Relaxed structures: La6PSb5

In La6PSb5, one La atom in 18 (site 2 of 2) was replaced by Ca, Y or Nd. All runs used one cell of 36 atoms, in which the atoms and the lattice relaxed.

La6PSb5 (C2/m), relaxed in HISS:
{"group": "C2/m", "cell": {"a": 7.919, "b": 13.708, "c": 7.911, "beta": 109.52}, "sites": [["La", "4i", 0.239, 0.5, 0.2559], ["La", "8j", 0.241, 0.3397, 0.7423], ["P", "2d", 0, 0.5, 0.5], ["Sb", "2a", 0, 0, 0], ["Sb", "4g", 0, 0.3297, 0], ["Sb", "4h", 0, 0.1661, 0.5]]}

La6PSb5 (C2/m), relaxed in HSE06:
{"group": "C2/m", "cell": {"a": 7.908, "b": 13.688, "c": 7.899, "beta": 109.51}, "sites": [["La", "4i", 0.2389, 0.5, 0.2557], ["La", "8j", 0.2409, 0.3397, 0.7421], ["P", "2d", 0, 0.5, 0.5], ["Sb", "2a", 0, 0, 0], ["Sb", "4g", 0, 0.3294, 0], ["Sb", "4h", 0, 0.1661, 0.5]]}

Ca substituting for La (site 2 of 2) in La6PSb5 (C2/m), 1 in 18, relaxed in r2SCAN:
36
Lattice="1.3251 -6.8736 7.4753 1.3235 6.8645 7.4672 -10.5838 -0.0031 7.4651" pbc="T T T"
Sb -1.323 -2.284 3.737
P -5.291 -0.004 3.736
Sb -1.325 2.277 3.739
La -4.024 -2.202 5.545
La -7.834 0.015 5.557
La 0.139 -0.013 5.553
Sb -2.648 -4.536 7.468
Sb -2.644 0 7.464
Sb -2.644 4.519 7.469
Sb 1.321 6.86 7.47
La -9.188 -2.198 9.422
La -1.266 -2.206 9.394
La -5.413 -0.017 9.4
La -9.202 2.203 9.384
La -1.263 2.188 9.398
Sb -7.937 -4.586 11.212
Sb -3.972 -2.292 11.201
P -7.968 0.042 11.162
P 0.002 -0.004 11.209
Sb -3.965 2.276 11.203
Sb -7.932 4.582 11.207
La -2.71 -4.67 13.017
Ca -6.665 -2.208 13.011
La 1.275 -2.208 13.017
La -2.556 -0.02 13.025
La -6.668 2.159 13.004
La 1.29 2.204 13.023
Sb -5.279 -4.544 14.949
Sb -9.253 -2.342 14.934
Sb -5.288 -0.017 14.93
Sb -9.257 2.342 14.935
Sb -5.297 4.514 14.93
La -8.022 -0.008 16.844
La -3.927 -2.217 16.853
La -0.106 -0.008 16.858
La -3.932 2.191 16.866

Ca substituting for La (site 2 of 2) in La6PSb5 (C2/m), 1 in 18, relaxed in PBEsol:
36
Lattice="1.3042 -6.7609 7.3434 1.3041 6.7521 7.3353 -10.4127 -0.0043 7.3316" pbc="T T T"
Sb -1.301 -2.244 3.674
P -5.206 -0.004 3.669
Sb -1.303 2.236 3.672
La -3.962 -2.164 5.439
La -7.703 0.009 5.463
La 0.138 -0.011 5.462
Sb -2.606 -4.446 7.337
Sb -2.601 0.001 7.332
Sb -2.601 4.426 7.335
Sb 1.303 6.748 7.339
La -1.241 -2.166 9.235
La -5.328 -0.015 9.222
La -9.05 2.16 9.227
La -1.238 2.15 9.239
La -9.04 -2.161 9.258
Sb -7.806 -4.513 11.017
Sb -3.912 -2.25 11.001
P -7.837 0.039 10.965
P 0.005 -0.004 11.011
Sb -3.9 2.234 11.004
Sb -7.802 4.508 11.007
La -2.666 -4.6 12.778
Ca -6.564 -2.159 12.764
La 1.255 -2.169 12.784
La -2.504 -0.02 12.798
La -6.56 2.121 12.768
La 1.264 2.16 12.787
Sb -5.197 -4.445 14.679
Sb -9.098 -2.321 14.667
Sb -5.203 -0.023 14.663
Sb -9.105 2.319 14.671
Sb -5.209 4.421 14.666
La -7.895 -0.007 16.546
La -3.853 -2.176 16.567
La -0.105 -0.012 16.556
La -3.863 2.144 16.571

Ca substituting for La (site 2 of 2) in La6PSb5 (C2/m), 1 in 18, relaxed in HSE06:
36
Lattice="1.3203 -6.8441 7.4442 1.319 6.8347 7.4358 -10.5396 -0.0036 7.4326" pbc="T T T"
Sb -1.317 -2.273 3.721
P -5.268 -0.004 3.72
Sb -1.319 2.266 3.723
La -4.007 -2.193 5.521
La -7.801 0.015 5.535
La 0.139 -0.013 5.533
Sb -2.637 -4.513 7.436
Sb -2.632 0 7.432
Sb -2.632 4.495 7.438
Sb 1.316 6.83 7.438
La -9.162 2.191 9.346
La -9.149 -2.189 9.382
La -1.26 -2.196 9.356
La -5.39 -0.017 9.355
La -1.256 2.176 9.361
P -7.935 0.044 11.112
Sb -7.904 -4.569 11.164
Sb -3.954 -2.281 11.153
P 0.004 -0.004 11.162
Sb -3.947 2.264 11.156
Sb -7.898 4.563 11.159
La -6.64 2.148 12.948
La -2.698 -4.651 12.96
Ca -6.639 -2.195 12.951
La 1.271 -2.199 12.96
La -2.542 -0.021 12.972
La 1.284 2.192 12.967
Sb -5.257 -4.519 14.885
Sb -9.215 -2.336 14.87
Sb -5.263 -0.018 14.868
Sb -9.217 2.335 14.871
Sb -5.274 4.49 14.867
La -3.907 -2.207 16.785
La -7.988 -0.009 16.772
La -0.105 -0.008 16.785
La -3.913 2.179 16.795

Y substituting for La (site 2 of 2) in La6PSb5 (C2/m), 1 in 18, relaxed in r2SCAN:
36
Lattice="1.318 -6.8565 7.4589 1.3172 6.8525 7.4554 -10.5614 -0.0012 7.4566" pbc="T T T"
Sb -1.319 -2.278 3.733
Sb -1.319 2.276 3.73
La -4.014 -2.199 5.533
La -7.818 0.01 5.551
La 0.121 -0.013 5.557
Sb -2.646 -4.522 7.456
Sb -10.556 -0.001 7.465
Sb -2.644 0 7.455
Sb -2.645 4.515 7.452
La -9.179 -2.2 9.397
La -1.27 -2.201 9.375
La -5.398 0.004 9.359
La -9.184 2.194 9.383
La -1.27 2.195 9.379
Sb -7.893 -4.526 11.23
Sb -4.027 -2.28 11.2
P -7.891 -0.054 11.227
P 0 -0.004 11.185
Sb -3.966 2.273 11.179
La -2.709 -4.652 12.986
Y -6.658 -2.188 12.981
La 1.267 -2.201 12.997
La -2.555 -0.015 12.996
La -6.653 2.175 12.992
La 1.277 2.205 13.004
Sb -5.314 -4.474 14.88
Sb -9.18 -2.333 14.894
Sb -5.315 -0.056 14.872
Sb -9.238 2.336 14.92
Sb -5.288 4.513 14.908
La -3.921 -2.207 16.827
La -8.01 0.013 16.835
La -0.108 -0.005 16.823
La -3.934 2.179 16.819
Sb -6.602 -2.282 18.648
P -2.652 -0.003 18.636

Y substituting for La (site 2 of 2) in La6PSb5 (C2/m), 1 in 18, relaxed in PBEsol:
36
Lattice="1.2983 -6.7373 7.3351 1.2985 6.7344 7.3323 -10.3848 -0.0016 7.329" pbc="T T T"
Sb -1.296 -2.235 3.671
Sb -1.296 2.23 3.67
La -3.95 -2.156 5.433
La -7.683 0.008 5.46
La 0.126 -0.013 5.472
Sb -2.602 -4.429 7.33
Sb -10.379 -0.001 7.337
Sb -2.598 0.003 7.328
Sb -2.599 4.419 7.327
La -9.023 -2.158 9.244
La -1.242 -2.159 9.225
La -5.312 0.009 9.192
La -9.023 2.144 9.24
La -1.242 2.154 9.231
Sb -7.76 -4.451 11.042
Sb -3.958 -2.237 11.005
P -7.758 -0.05 11.036
P 0.004 -0.001 11.002
Sb -3.897 2.231 10.993
La -2.665 -4.574 12.759
La 1.247 -2.158 12.774
Y -6.548 -2.144 12.753
La -2.502 -0.015 12.781
La -6.541 2.135 12.768
La 1.257 2.164 12.783
Sb -5.225 -4.375 14.628
Sb -9.021 -2.31 14.648
Sb -5.222 -0.057 14.622
Sb -9.081 2.312 14.669
Sb -5.197 4.419 14.658
La -0.106 -0.006 16.539
La -3.862 2.133 16.541
La -3.845 -2.163 16.556
La -7.875 0.016 16.553
Sb -6.486 -2.239 18.337
P -2.602 -0.003 18.325

Y substituting for La (site 2 of 2) in La6PSb5 (C2/m), 1 in 18, relaxed in HISS:
36
Lattice="1.3146 -6.8353 7.4376 1.3137 6.831 7.4338 -10.5297 -0.0014 7.4344" pbc="T T T"
Sb -1.315 -2.271 3.722
Sb -1.315 2.268 3.719
La -4.002 -2.192 5.517
La -7.795 0.009 5.536
La 0.121 -0.013 5.543
Sb -2.638 -4.508 7.435
Sb -10.525 -0.001 7.442
Sb -2.636 0 7.433
Sb -2.637 4.5 7.431
La -1.265 -2.193 9.348
La -5.381 0.005 9.33
La -9.151 -2.193 9.369
La -9.156 2.186 9.356
La -1.265 2.188 9.352
Sb -3.953 2.265 11.148
Sb -7.869 -4.512 11.198
Sb -4.014 -2.274 11.167
P -7.868 -0.05 11.192
P 0 -0.004 11.153
La -2.701 -4.638 12.948
Y -6.639 -2.179 12.941
La 1.264 -2.194 12.959
La -2.545 -0.015 12.96
La -6.632 2.168 12.954
La 1.272 2.197 12.966
Sb -5.298 -4.46 14.836
Sb -5.298 -0.057 14.829
Sb -9.152 -2.326 14.85
Sb -9.21 2.328 14.876
Sb -5.271 4.498 14.865
La -3.907 -2.2 16.78
La -7.986 0.013 16.786
La -0.107 -0.006 16.773
La -3.921 2.17 16.77
Sb -6.582 -2.275 18.594
P -2.643 -0.004 18.582

Y substituting for La (site 2 of 2) in La6PSb5 (C2/m), 1 in 18, relaxed in HSE06:
36
Lattice="1.313 -6.825 7.4271 1.3124 6.821 7.4236 -10.5152 -0.0015 7.4235" pbc="T T T"
Sb -1.313 -2.267 3.717
Sb -1.313 2.264 3.714
La -3.997 -2.188 5.508
La -7.784 0.008 5.529
La 0.121 -0.013 5.537
Sb -2.635 -4.498 7.424
Sb -10.51 -0.001 7.431
Sb -2.632 0.001 7.422
Sb -2.633 4.49 7.42
La -1.262 -2.19 9.336
La -5.374 0.006 9.314
La -9.142 2.181 9.346
La -1.263 2.184 9.341
La -9.138 -2.19 9.357
Sb -4.009 -2.269 11.15
P 0.001 -0.003 11.138
Sb -3.947 2.262 11.132
Sb -7.858 -4.506 11.182
P -7.857 -0.05 11.175
La -2.697 -4.631 12.927
Y -6.63 -2.175 12.921
La 1.262 -2.19 12.939
La -2.541 -0.015 12.943
La -6.623 2.164 12.934
La 1.271 2.194 12.947
Sb -5.291 -4.448 14.814
Sb -9.138 -2.327 14.83
Sb -5.29 -0.057 14.808
Sb -5.264 4.488 14.844
Sb -9.197 2.328 14.854
La -0.106 -0.005 16.749
La -3.915 2.166 16.747
La -3.9 -2.196 16.759
La -7.974 0.014 16.762
Sb -6.572 -2.271 18.567
P -2.639 -0.003 18.556
